Crystal record: Ga7N2P5 (I-4m2)

The starting structure is that of GaP (F-43m), with 2/7 of the P replaced by N in one ordered arrangement.

We optimised the atoms and lattice with plane-wave r2SCAN in VASP, keeping the symmetry. We then ran the hybrid HSE06 (VASP) on the result. For comparison we relaxed it with PBEsol (VASP).

Computing times, on virtual CPUs of a shared Intel Xeon server
Method | k-points | One run
r2SCAN (VASP) | 7×7×7 | 4.8 min on 6 CPUs
PBEsol (VASP) | 7×7×7 | 4.1 min on 2 CPUs
SCAN+rVV10 (VASP) | 7×7×7 | 5.8 min on 4 CPUs
HSE06 (VASP) | 4×4×4 | 30 min on 16 CPUs
One run is the wall time to compute the 14-atom cell from scratch, at fixed geometry with those k-points, plus any analysis of its bands, orbitals and charges, which differs between methods.

The formation energy's elemental references include orthorhombic P.

Band gap (eV): r2SCAN gives 0.77, HSE06 gives 1.24, PBEsol gives 0.37
Formation energy (eV/atom): r2SCAN gives −0.387, PBEsol gives −0.301
Volume per atom (Å³): r2SCAN gives 17.39, PBEsol gives 17.27
Harmonic-mean electron mass (m_e): r2SCAN gives 0.126, PBEsol gives 0.081

In r2SCAN the gap is direct; the valence edge is mainly P p; the conduction edge is mainly Ga s and Ga p. The tight-binding model GFN1-xTB disagrees on the volume per atom, giving 19.65 Å³. mBJ in the program VASP has no result, as it failed a test of convergence.

At 0 K, the machine-learned potential PET-OMat-S finds no imaginary vibration in a supercell of 56 atoms.

The crystal is tetragonal (I-4m2). Its primitive cell in extended XYZ format, in Å:
14
Lattice="0 -3.682 0 0 0 3.682 -17.9624 -1.841 -1.841" pbc="T T T"
N -3.784 -1.841 0
N -14.179 -1.841 0
P -6.166 -3.682 1.841
P -8.981 -1.841 0
P -11.796 -3.682 1.841
P -16.56 -3.682 1.841
P -1.402 -3.682 1.841
Ga 0 0 0
Ga -2.807 -1.841 1.841
Ga -4.76 -3.682 0
Ga -7.568 -1.841 1.841
Ga -10.394 -3.682 0
Ga -13.202 -1.841 1.841
Ga -15.156 -3.682 0